Relaxed structures: HfCu2

In HfCu2, every Cu atom was replaced by Pd, Ag or Au. Each began in the structure of HfCu2, and the atoms and the lattice relaxed within its symmetry.

HfCu2 (P6/mmm), relaxed in N12 (VASP):
{"group": "P6/mmm", "cell": {"a": 4.229, "c": 2.849}, "sites": [["Cu", "2d", "1/3", "2/3", 0.5], ["Hf", "1a", 0, 0, 0]]}

HfCu2 (P6/mmm), relaxed in optB86b-vdW (VASP):
{"group": "P6/mmm", "cell": {"a": 4.24, "c": 2.855}, "sites": [["Cu", "2d", "1/3", "2/3", 0.5], ["Hf", "1a", 0, 0, 0]]}

HfCu2 (P6/mmm), relaxed in HISS (our DFT code):
{"group": "P6/mmm", "cell": {"a": 4.296, "c": 2.839}, "sites": [["Cu", "2d", "1/3", "2/3", 0.5], ["Hf", "1a", 0, 0, 0]]}

HfPd2 (P6/mmm), unstable to distortion according to a learned potential, relaxed in r2SCAN (our DFT code):
{"group": "P6/mmm", "cell": {"a": 4.529, "c": 2.855}, "sites": [["Hf", "1a", 0, 0, 0], ["Pd", "2d", "1/3", "2/3", 0.5]]}

HfPd2 (P6/mmm), unstable to distortion according to a learned potential, relaxed in PBEsol (GPAW):
{"group": "P6/mmm", "cell": {"a": 4.506, "c": 2.829}, "sites": [["Hf", "1a", 0, 0, 0], ["Pd", "2d", "1/3", "2/3", 0.5]]}

HfPd2 (P6/mmm), unstable to distortion according to a learned potential, relaxed in N12 (VASP):
{"group": "P6/mmm", "cell": {"a": 4.509, "c": 2.835}, "sites": [["Hf", "1a", 0, 0, 0], ["Pd", "2d", "1/3", "2/3", 0.5]]}

HfPd2 (P6/mmm), unstable to distortion according to a learned potential, relaxed in r2SCAN+SOC (our DFT code):
{"group": "P6/mmm", "cell": {"a": 4.529, "c": 2.853}, "sites": [["Hf", "1a", 0, 0, 0], ["Pd", "2d", "1/3", "2/3", 0.5]]}

HfPd2 (P6/mmm), unstable to distortion according to a learned potential, relaxed in HSE06 (our DFT code):
{"group": "P6/mmm", "cell": {"a": 4.523, "c": 2.889}, "sites": [["Hf", "1a", 0, 0, 0], ["Pd", "2d", "1/3", "2/3", 0.5]]}

HfPd2 (P6/mmm), unstable to distortion according to a learned potential, relaxed in HISS (our DFT code):
{"group": "P6/mmm", "cell": {"a": 4.506, "c": 2.913}, "sites": [["Hf", "1a", 0, 0, 0], ["Pd", "2d", "1/3", "2/3", 0.5]]}

HfAg2 (P6/mmm), relaxed in N12 (VASP):
{"group": "P6/mmm", "cell": {"a": 4.709, "c": 2.822}, "sites": [["Ag", "2d", "1/3", "2/3", 0.5], ["Hf", "1a", 0, 0, 0]]}

HfAg2 (P6/mmm), relaxed in optB86b-vdW (VASP):
{"group": "P6/mmm", "cell": {"a": 4.706, "c": 2.836}, "sites": [["Ag", "2d", "1/3", "2/3", 0.5], ["Hf", "1a", 0, 0, 0]]}

HfAg2 (P6/mmm), relaxed in r2SCAN+SOC (our DFT code):
{"group": "P6/mmm", "cell": {"a": 4.721, "c": 2.842}, "sites": [["Ag", "2d", "1/3", "2/3", 0.5], ["Hf", "1a", 0, 0, 0]]}

HfAg2 (P6/mmm), relaxed in HSE06 (our DFT code):
{"group": "P6/mmm", "cell": {"a": 4.743, "c": 2.871}, "sites": [["Ag", "2d", "1/3", "2/3", 0.5], ["Hf", "1a", 0, 0, 0]]}

HfAg2 (P6/mmm), relaxed in HISS (our DFT code):
{"group": "P6/mmm", "cell": {"a": 4.737, "c": 2.883}, "sites": [["Ag", "2d", "1/3", "2/3", 0.5], ["Hf", "1a", 0, 0, 0]]}

HfAu2 (P6/mmm), relaxed in r2SCAN (our DFT code):
{"group": "P6/mmm", "cell": {"a": 4.679, "c": 2.89}, "sites": [["Au", "2d", "1/3", "2/3", 0.5], ["Hf", "1a", 0, 0, 0]]}

HfAu2 (P6/mmm), relaxed in PBEsol (GPAW):
{"group": "P6/mmm", "cell": {"a": 4.667, "c": 2.862}, "sites": [["Au", "2d", "1/3", "2/3", 0.5], ["Hf", "1a", 0, 0, 0]]}

HfAu2 (P6/mmm), relaxed in N12 (VASP):
{"group": "P6/mmm", "cell": {"a": 4.661, "c": 2.86}, "sites": [["Au", "2d", "1/3", "2/3", 0.5], ["Hf", "1a", 0, 0, 0]]}

HfAu2 (P6/mmm), relaxed in r2SCAN+SOC (our DFT code):
{"group": "P6/mmm", "cell": {"a": 4.661, "c": 2.89}, "sites": [["Au", "2d", "1/3", "2/3", 0.5], ["Hf", "1a", 0, 0, 0]]}

HfAu2 (P6/mmm), relaxed in HSE06 (our DFT code):
{"group": "P6/mmm", "cell": {"a": 4.676, "c": 2.91}, "sites": [["Au", "2d", "1/3", "2/3", 0.5], ["Hf", "1a", 0, 0, 0]]}

HfAu2 (P6/mmm), relaxed in HISS (our DFT code):
{"group": "P6/mmm", "cell": {"a": 4.67, "c": 2.909}, "sites": [["Au", "2d", "1/3", "2/3", 0.5], ["Hf", "1a", 0, 0, 0]]}

HfAu2 (P6/mmm), held on the lattice of HfCu2, relaxed in r2SCAN (our DFT code):
{"group": "P6/mmm", "cell": {"a": 4.224, "c": 2.873}, "sites": [["Au", "2d", "1/3", "2/3", 0.5], ["Hf", "1a", 0, 0, 0]]}

HfAu2 (P6/mmm), held on the lattice of HfCu2, relaxed in PBEsol (GPAW):
{"group": "P6/mmm", "cell": {"a": 4.222, "c": 2.844}, "sites": [["Au", "2d", "1/3", "2/3", 0.5], ["Hf", "1a", 0, 0, 0]]}

HfAu2 (P6/mmm), held on the lattice of HfCu2, relaxed in N12 (VASP):
{"group": "P6/mmm", "cell": {"a": 4.229, "c": 2.85}, "sites": [["Au", "2d", "1/3", "2/3", 0.5], ["Hf", "1a", 0, 0, 0]]}

HfAu2 (P6/mmm), held on the lattice of HfCu2, relaxed in r2SCAN+SOC (our DFT code):
{"group": "P6/mmm", "cell": {"a": 4.22, "c": 2.877}, "sites": [["Au", "2d", "1/3", "2/3", 0.5], ["Hf", "1a", 0, 0, 0]]}

HfAu2 (P6/mmm), held on the lattice of HfCu2, relaxed in HSE06 (our DFT code):
{"group": "P6/mmm", "cell": {"a": 4.3, "c": 2.843}, "sites": [["Au", "2d", "1/3", "2/3", 0.5], ["Hf", "1a", 0, 0, 0]]}

HfAu2 (P6/mmm), held on the lattice of HfCu2, relaxed in HISS (our DFT code):
{"group": "P6/mmm", "cell": {"a": 4.295, "c": 2.84}, "sites": [["Au", "2d", "1/3", "2/3", 0.5], ["Hf", "1a", 0, 0, 0]]}
